Relaxed structures: Ni3Cu2Al

Films of Ni3Cu2Al with (0001) faces were cut to different thicknesses. Each has the bulk's composition, and bare surfaces. The in-plane lattice was held at the bulk's, and all atoms relaxed.

Ni3Cu2Al (P-3m1), relaxed in PBEsol:
{"group": "P-3m1", "cell": {"a": 4.99, "c": 6.152}, "sites": [["Al", "2d", "1/3", "2/3", 0.6509], ["Cu", "1a", 0, 0, 0], ["Cu", "3e", 0, 0.5, 0], ["Ni", "6i", 0.1647, 0.3294, 0.3321]]}

Ni3Cu2Al (P-3m1), relaxed in r2SCAN+rVV10:
{"group": "P-3m1", "cell": {"a": 4.984, "c": 6.147}, "sites": [["Al", "2d", "1/3", "2/3", 0.651], ["Cu", "1a", 0, 0, 0], ["Cu", "3e", 0, 0.5, 0], ["Ni", "6i", 0.1648, 0.3296, 0.3323]]}

The (0001) surface of Ni3Cu2Al (P-3m1), 6.2 Å film, relaxed in r2SCAN:
12
Lattice="4.9994 0 0 -2.4997 4.3296 0 0 0 17.2954" pbc="T T F"
Al 0 2.886 6.442
Ni 1.254 0.724 6.644
Ni 3.746 0.724 6.644
Ni 2.5 2.882 6.644
Cu 0 0 8.648
Cu 2.5 0 8.648
Cu -1.25 2.165 8.648
Cu 1.25 2.165 8.648
Ni 0 1.448 10.652
Ni -1.246 3.606 10.652
Ni 1.246 3.606 10.652
Al 2.5 1.443 10.854

The (0001) surface of Ni3Cu2Al (P-3m1), 6.2 Å film, relaxed in PBEsol:
12
Lattice="4.9902 0 0 -2.4951 4.3217 0 0 0 17.2954" pbc="T T F"
Al 0 2.881 6.44
Ni 1.251 0.723 6.65
Ni 3.739 0.723 6.65
Ni 2.495 2.877 6.65
Cu 0 0 8.648
Cu 2.495 0 8.648
Cu -1.248 2.161 8.648
Cu 1.248 2.161 8.648
Ni 0 1.445 10.646
Ni -1.244 3.599 10.646
Ni 1.244 3.599 10.646
Al 2.495 1.441 10.855

The (0001) surface of Ni3Cu2Al (P-3m1), 6.2 Å film, relaxed in r2SCAN+rVV10:
12
Lattice="4.9839 0 0 -2.4919 4.3162 0 0 0 17.2954" pbc="T T F"
Al 0 2.877 6.437
Ni 1.249 0.721 6.649
Ni 3.735 0.721 6.649
Ni 2.492 2.874 6.649
Cu 0 0 8.648
Cu 2.492 0 8.648
Cu -1.246 2.158 8.648
Cu 1.246 2.158 8.648
Ni 0 1.443 10.647
Ni -1.243 3.595 10.647
Ni 1.243 3.595 10.647
Al 2.492 1.439 10.859

The (0001) surface of Ni3Cu2Al (P-3m1), 12.3 Å film, relaxed in r2SCAN:
24
Lattice="4.9994 0 0 -2.4997 4.3296 0 0 0 23.4471" pbc="T T F"
Al 0 2.886 6.435
Ni 1.251 0.722 6.649
Ni 3.748 0.722 6.649
Ni 2.5 2.885 6.649
Cu -1.242 2.169 8.647
Cu 1.242 2.169 8.647
Cu 0 4.321 8.647
Cu 0 0 8.656
Ni 0 1.436 10.699
Ni -1.256 3.612 10.699
Ni 1.256 3.612 10.699
Al 2.5 1.443 10.777
Ni 1.244 0.718 12.748
Ni 3.756 0.718 12.748
Al 0 2.886 12.671
Ni 2.5 2.893 12.748
Cu 0 0 14.791
Cu 2.5 0.009 14.8
Cu 1.257 2.161 14.8
Cu 3.742 2.161 14.8
Ni 0 1.445 16.798
Ni -1.248 3.607 16.798
Ni 1.248 3.607 16.798
Al 2.5 1.443 17.012

The (0001) surface of Ni3Cu2Al (P-3m1), 12.3 Å film, relaxed in PBEsol:
24
Lattice="4.9902 0 0 -2.4951 4.3217 0 0 0 23.4471" pbc="T T F"
Al 0 2.881 6.438
Ni 1.249 0.721 6.662
Ni 3.741 0.721 6.662
Ni 2.495 2.879 6.662
Cu 0 0 8.663
Cu -1.24 2.165 8.655
Cu 1.24 2.165 8.655
Cu 0 4.313 8.655
Ni 0 1.433 10.699
Ni -1.254 3.605 10.699
Ni 1.254 3.605 10.699
Al 2.495 1.441 10.778
Ni 1.241 0.716 12.748
Ni 3.749 0.716 12.748
Al 0 2.881 12.669
Ni 2.495 2.889 12.748
Cu 0 0 14.784
Cu 2.495 0.009 14.792
Cu 1.255 2.156 14.792
Cu 3.735 2.156 14.792
Ni 0 1.442 16.785
Ni -1.246 3.6 16.785
Ni 1.246 3.6 16.785
Al 2.495 1.441 17.009

The (0001) surface of Ni3Cu2Al (P-3m1), 12.3 Å film, relaxed in r2SCAN+rVV10:
24
Lattice="4.9839 0 0 -2.4919 4.3162 0 0 0 23.4471" pbc="T T F"
Al 0 2.877 6.439
Ni 1.247 0.72 6.663
Ni 3.737 0.72 6.663
Ni 2.492 2.876 6.663
Cu 0 0 8.666
Cu -1.238 2.163 8.656
Cu 1.238 2.163 8.656
Cu 0 4.307 8.656
Ni 0 1.431 10.701
Ni -1.252 3.6 10.701
Ni 1.252 3.6 10.701
Al 2.492 1.439 10.777
Ni 1.24 0.716 12.746
Ni 3.744 0.716 12.746
Al 0 2.877 12.67
Ni 2.492 2.885 12.746
Cu 0 0 14.781
Cu 2.492 0.009 14.791
Cu 1.254 2.154 14.791
Cu 3.73 2.154 14.791
Ni 0 1.44 16.784
Ni -1.245 3.596 16.784
Ni 1.245 3.596 16.784
Al 2.492 1.439 17.008

The (0001) surface of Ni3Cu2Al (P-3m1), 18.5 Å film, relaxed in r2SCAN:
36
Lattice="4.9994 0 0 -2.4997 4.3296 0 0 0 29.5988" pbc="T T F"
Al 0 2.886 6.424
Ni 1.251 0.722 6.638
Ni 3.749 0.722 6.638
Ni 2.5 2.886 6.638
Cu 0 0 8.647
Cu -1.244 2.168 8.639
Cu 1.244 2.168 8.639
Cu 0 4.323 8.639
Ni 0 1.438 10.688
Ni -1.255 3.611 10.688
Ni 1.255 3.611 10.688
Al 2.5 1.443 10.785
Ni 1.235 0.713 12.747
Ni 3.764 0.713 12.747
Al 0 2.886 12.661
Ni 2.5 2.903 12.747
Cu 0 0 14.799
Cu 2.5 0 14.799
Cu -1.25 2.165 14.799
Cu 1.25 2.165 14.799
Ni 0 1.426 16.852
Al 2.5 1.443 16.938
Ni -1.265 3.617 16.852
Ni 1.265 3.617 16.852
Al 0 2.886 18.814
Ni 1.245 0.719 18.911
Ni 3.754 0.719 18.911
Ni 2.5 2.892 18.911
Cu 0 0 20.952
Cu 2.5 0.007 20.96
Cu 1.256 2.161 20.96
Cu 3.743 2.161 20.96
Ni 0 1.444 22.961
Ni -1.249 3.608 22.961
Ni 1.249 3.608 22.961
Al 2.5 1.443 23.175

The (0001) surface of Ni3Cu2Al (P-3m1), 18.5 Å film, relaxed in PBEsol:
36
Lattice="4.9902 0 0 -2.4951 4.3217 0 0 0 29.5988" pbc="T T F"
Al 0 2.881 6.437
Ni 1.249 0.721 6.66
Ni 3.742 0.721 6.66
Ni 2.495 2.88 6.66
Cu 0 0 8.662
Cu -1.241 2.165 8.656
Cu 1.241 2.165 8.656
Cu 0 4.314 8.656
Ni 0 1.434 10.697
Ni -1.253 3.605 10.697
Ni 1.253 3.605 10.697
Al 2.495 1.441 10.794
Al 0 2.881 12.667
Ni 1.232 0.712 12.755
Ni 3.758 0.712 12.755
Ni 2.495 2.899 12.755
Cu 0 0 14.799
Cu 2.495 0 14.799
Cu -1.248 2.161 14.799
Cu 1.248 2.161 14.799
Ni 0 1.423 16.844
Ni -1.263 3.61 16.844
Ni 1.263 3.61 16.844
Al 2.495 1.441 16.932
Al 0 2.881 18.805
Ni 1.242 0.717 18.902
Ni 3.748 0.717 18.902
Ni 2.495 2.888 18.902
Cu 0 0 20.936
Cu 2.495 0.008 20.943
Cu 1.254 2.157 20.943
Cu 3.736 2.157 20.943
Ni 0 1.442 22.938
Ni -1.246 3.601 22.938
Ni 1.246 3.601 22.938
Al 2.495 1.441 23.161

The (0001) surface of Ni3Cu2Al (P-3m1), 18.5 Å film, relaxed in r2SCAN+rVV10:
36
Lattice="4.9839 0 0 -2.4919 4.3162 0 0 0 29.5988" pbc="T T F"
Al 0 2.877 6.438
Ni 1.246 0.72 6.663
Ni 3.737 0.72 6.663
Ni 2.492 2.877 6.663
Cu 0 0 8.667
Cu -1.239 2.162 8.658
Cu 1.239 2.162 8.658
Cu 0 4.309 8.658
Ni 0 1.433 10.7
Ni -1.251 3.6 10.7
Ni 1.251 3.6 10.7
Al 2.492 1.439 10.795
Al 0 2.877 12.67
Ni 1.231 0.711 12.754
Ni 3.753 0.711 12.754
Ni 2.492 2.894 12.754
Cu 0 0 14.799
Cu 2.492 0 14.799
Cu -1.246 2.158 14.799
Cu 1.246 2.158 14.799
Ni 0 1.422 16.845
Ni -1.261 3.605 16.845
Ni 1.261 3.605 16.845
Al 2.492 1.439 16.929
Al 0 2.877 18.804
Ni 1.241 0.716 18.898
Ni 3.743 0.716 18.898
Ni 2.492 2.883 18.898
Cu 0 0 20.932
Cu 2.492 0.007 20.941
Cu 1.252 2.154 20.941
Cu 3.731 2.154 20.941
Ni 0 1.439 22.936
Ni -1.245 3.597 22.936
Ni 1.245 3.597 22.936
Al 2.492 1.439 23.16
